Relaxed structures: SiO2

In SiO2, every Si atom was replaced by Ge or Sn. Each began in the structure of SiO2, and the atoms and the lattice relaxed within its symmetry.

SiO2 (C2/c), relaxed in PBEsol (GPAW):
{"group": "C2/c", "cell": {"a": 7.201, "b": 12.495, "c": 7.182, "beta": 119.51}, "sites": [["O", "4c", 0.25, 0.25, 0], ["O", "4e", 0, 0.1356, 0.25], ["O", "8f", 0.0765, 0.3752, 0.5649], ["O", "8f", 0.2053, 0.0387, 0.9762], ["O", "8f", 0.2362, 0.1475, 0.6719], ["Si", "8f", 0.182, 0.3589, 0.0723], ["Si", "8f", 0.216, 0.0917, 0.4581]]}

GeO2 (C2/c), relaxed in PBEsol (GPAW):
{"group": "C2/c", "cell": {"a": 7.394, "b": 13.256, "c": 7.38, "beta": 117.76}, "sites": [["Ge", "8f", 0.1819, 0.3633, 0.068], ["Ge", "8f", 0.2122, 0.0895, 0.4521], ["O", "4c", 0.25, 0.25, 0], ["O", "4e", 0, 0.148, 0.25], ["O", "8f", 0.0762, 0.395, 0.5975], ["O", "8f", 0.1668, 0.0414, 0.9657], ["O", "8f", 0.2402, 0.3424, 0.3258]]}

SnO2 (C2/c), unstable to distortion according to a learned potential, relaxed in PBEsol (GPAW):
{"group": "C2/c", "cell": {"a": 6.344, "b": 14.338, "c": 8.048, "beta": 99.97}, "sites": [["O", "4c", 0.25, 0.25, 0], ["O", "4e", 0, 0.1496, 0.25], ["O", "8f", 0.0628, 0.4207, 0.603], ["O", "8f", 0.1133, 0.0569, 0.9305], ["O", "8f", 0.1891, 0.3462, 0.3399], ["Sn", "8f", 0.1279, 0.3594, 0.0841], ["Sn", "8f", 0.1459, 0.0861, 0.4531]]}
